Relaxed structures: SiC

Biaxial strain was applied to SiC in the (111) plane. Positive strain is tensile. The atoms and the rest of the lattice relaxed, so that the only stress is the imposed one.

SiC (F-43m), relaxed in r2SCAN (our DFT code):
{"group": "F-43m", "cell": {"a": 4.356}, "sites": [["C", "4c", 0.25, 0.25, 0.25], ["Si", "4a", 0, 0, 0]]}

SiC (F-43m), relaxed in GAM (VASP):
{"group": "F-43m", "cell": {"a": 4.344}, "sites": [["C", "4c", 0.25, 0.25, 0.25], ["Si", "4a", 0, 0, 0]]}

SiC (F-43m), relaxed in WC (Quantum ESPRESSO):
{"group": "F-43m", "cell": {"a": 4.367}, "sites": [["C", "4d", 0.25, 0.25, 0.75], ["Si", "4a", 0, 0, 0]]}

SiC (F-43m), relaxed in LAK (VASP):
{"group": "F-43m", "cell": {"a": 4.366}, "sites": [["C", "4c", 0.25, 0.25, 0.25], ["Si", "4a", 0, 0, 0]]}

SiC (F-43m), +1.5% biaxial strain in the (111) plane, relaxed in r2SCAN (our DFT code):
{"group": "R3m", "cell": {"a": 3.127, "c": 7.525}, "sites": [["C", "3a", 0, 0, 0.7495], ["Si", "3a", 0, 0, 0.0005]]}

SiC (F-43m), +1.5% biaxial strain in the (111) plane, relaxed in PBEsol (our DFT code):
{"group": "R3m", "cell": {"a": 3.127, "c": 7.522}, "sites": [["C", "3a", 0, 0, 0.7494], ["Si", "3a", 0, 0, 0.0006]]}

SiC (F-43m), +1.5% biaxial strain in the (111) plane, relaxed in GAM (VASP):
{"group": "R3m", "cell": {"a": 3.118, "c": 7.508}, "sites": [["C", "3a", 0, 0, 0.7496], ["Si", "3a", 0, 0, 0.0004]]}

SiC (F-43m), +1.5% biaxial strain in the (111) plane, relaxed in WC (Quantum ESPRESSO):
{"group": "R3m", "cell": {"a": 3.134, "c": 7.541}, "sites": [["C", "3a", 0, 0, 0.2506], ["Si", "3a", 0, 0, 0.9994]]}

SiC (F-43m), +1.5% biaxial strain in the (111) plane, relaxed in LAK (VASP):
{"group": "R3m", "cell": {"a": 3.134, "c": 7.546}, "sites": [["C", "3a", 0, 0, 0.7496], ["Si", "3a", 0, 0, 0.0004]]}

SiC (F-43m), +3% biaxial strain in the (111) plane, relaxed in r2SCAN (our DFT code):
{"group": "R3m", "cell": {"a": 3.173, "c": 7.506}, "sites": [["C", "3a", 0, 0, 0.7491], ["Si", "3a", 0, 0, 0.0009]]}

SiC (F-43m), +3% biaxial strain in the (111) plane, relaxed in GAM (VASP):
{"group": "R3m", "cell": {"a": 3.164, "c": 7.494}, "sites": [["C", "3a", 0, 0, 0.2508], ["Si", "3a", 0, 0, 0.9992]]}

SiC (F-43m), +3% biaxial strain in the (111) plane, relaxed in WC (Quantum ESPRESSO):
{"group": "R3m", "cell": {"a": 3.18, "c": 7.519}, "sites": [["C", "3a", 0, 0, 0.251], ["Si", "3a", 0, 0, 0.999]]}

SiC (F-43m), +3% biaxial strain in the (111) plane, relaxed in LAK (VASP):
{"group": "R3m", "cell": {"a": 3.18, "c": 7.531}, "sites": [["C", "3a", 0, 0, 0.7493], ["Si", "3a", 0, 0, 0.0007]]}

SiC (F-43m), +4.5% biaxial strain in the (111) plane, relaxed in r2SCAN (our DFT code):
{"group": "R3m", "cell": {"a": 3.219, "c": 7.488}, "sites": [["C", "3a", 0, 0, 0.7488], ["Si", "3a", 0, 0, 0.0012]]}

SiC (F-43m), +4.5% biaxial strain in the (111) plane, relaxed in PBEsol (our DFT code):
{"group": "R3m", "cell": {"a": 3.219, "c": 7.479}, "sites": [["C", "3a", 0, 0, 0.7486], ["Si", "3a", 0, 0, 0.0014]]}

SiC (F-43m), +4.5% biaxial strain in the (111) plane, relaxed in GAM (VASP):
{"group": "R3m", "cell": {"a": 3.21, "c": 7.481}, "sites": [["C", "3a", 0, 0, 0.251], ["Si", "3a", 0, 0, 0.999]]}

SiC (F-43m), +4.5% biaxial strain in the (111) plane, relaxed in WC (Quantum ESPRESSO):
{"group": "R3m", "cell": {"a": 3.227, "c": 7.499}, "sites": [["C", "3a", 0, 0, 0.7486], ["Si", "3a", 0, 0, 0.0014]]}

SiC (F-43m), +4.5% biaxial strain in the (111) plane, relaxed in LAK (VASP):
{"group": "R3m", "cell": {"a": 3.226, "c": 7.517}, "sites": [["C", "3a", 0, 0, 0.749], ["Si", "3a", 0, 0, 0.001]]}

SiC (F-43m), +4.5% biaxial strain in the (111) plane, other dimensions held, relaxed in r2SCAN (our DFT code):
{"group": "R3m", "cell": {"a": 3.219, "c": 7.545}, "sites": [["C", "3a", 0, 0, 0.7491], ["Si", "3a", 0, 0, 0.0009]]}

SiC (F-43m), +4.5% biaxial strain in the (111) plane, other dimensions held, relaxed in PBEsol (our DFT code):
{"group": "R3m", "cell": {"a": 3.219, "c": 7.546}, "sites": [["C", "3a", 0, 0, 0.7489], ["Si", "3a", 0, 0, 0.0011]]}

SiC (F-43m), +4.5% biaxial strain in the (111) plane, other dimensions held, relaxed in GAM (VASP):
{"group": "R3m", "cell": {"a": 3.21, "c": 7.525}, "sites": [["C", "3a", 0, 0, 0.2508], ["Si", "3a", 0, 0, 0.9992]]}

SiC (F-43m), +4.5% biaxial strain in the (111) plane, other dimensions held, relaxed in WC (Quantum ESPRESSO):
{"group": "R3m", "cell": {"a": 3.227, "c": 7.563}, "sites": [["C", "3a", 0, 0, 0.7489], ["Si", "3a", 0, 0, 0.0011]]}

SiC (F-43m), +4.5% biaxial strain in the (111) plane, other dimensions held, relaxed in LAK (VASP):
{"group": "R3m", "cell": {"a": 3.226, "c": 7.563}, "sites": [["C", "3a", 0, 0, 0.7492], ["Si", "3a", 0, 0, 0.0008]]}
